Trigonal MgCoO2 from first principles

MgCoO2 was modelled from MgNiO2 (R-3m; itself made from NiO by substitution) by replacing Ni by Co.

Method
We optimised the atoms and lattice with plane-wave PBEsol, keeping the symmetry. We then ran r2SCAN on the result. For comparison we relaxed it with the machine-learned potential PET-OMat-S.

Computing times, on virtual CPUs of a shared Intel Xeon (Granite Rapids) server
Method | k-points | One run
PBEsol | 14×14×14 | 2.6 min on 1 CPU
r2SCAN | 14×14×14 | 2 min on 2 CPUs
HSE03 | 8×8×8 | 4.2 min on 2 CPUs
PET-OMat-S | n/a | under 1 s on 1 CPU
One run is the wall time to compute the 4-atom cell from scratch, at fixed geometry with those k-points, plus any analysis of its bands, orbitals and charges, which differs between methods.

The density of states is a broadened average over interpolated bands, and can be 20% or more from the value at the Fermi level itself. The Fermi velocity is from interpolated bands, which at times puts it 10 to 20% too low. Bulk MgCoO2 was computed with parallel spins. At its relaxed geometry under PBEsol, the lower of two antiparallel starts ends within 15 meV per magnetic atom, so the true order is left open.

Properties
Property | Method and value
Band gap (eV) | PBEsol gives 0.00, r2SCAN gives 0.74
Formation energy (eV/atom) | PBEsol gives −1.665
Spin moment per atom (μB) | PBEsol gives 0.75, r2SCAN gives 0.75
Volume per atom (Å³) | PBEsol gives 9.17, PET-OMat-S gives 9.68
Bulk modulus (GPa) | PET-OMat-S gives 145
Density of states at E_F (states/eV per atom) | PBEsol gives 0.68
Highest phonon at Γ (cm⁻¹) | PBEsol gives 546, PET-OMat-S gives 542
Mean Fermi velocity (10⁵ m/s) | PBEsol gives 1.4

It has no band gap in PBEsol, and the states at the Fermi level are mainly Co d. The force field rigid-ion Morse disagrees on the highest TO phonon at Γ, giving 683 cm⁻¹.

Experiment
A sample of this composition has been made, with a cell that fits Fm-3m (Chen et al., 2015).

Stability
At 0 K, PBEsol finds no imaginary vibration at the zone centre.

Structure
The crystal is trigonal (R-3m). Its primitive cell in fractional coordinates:
a, b, c = 5.185, 5.185, 5.185 Å; α, β, γ = 32.95°, 32.95°, 32.95°
O 0.2525 0.2525 0.2525
O 0.7475 0.7475 0.7475
Mg 0 0 0
Co 0.5 0.5 0.5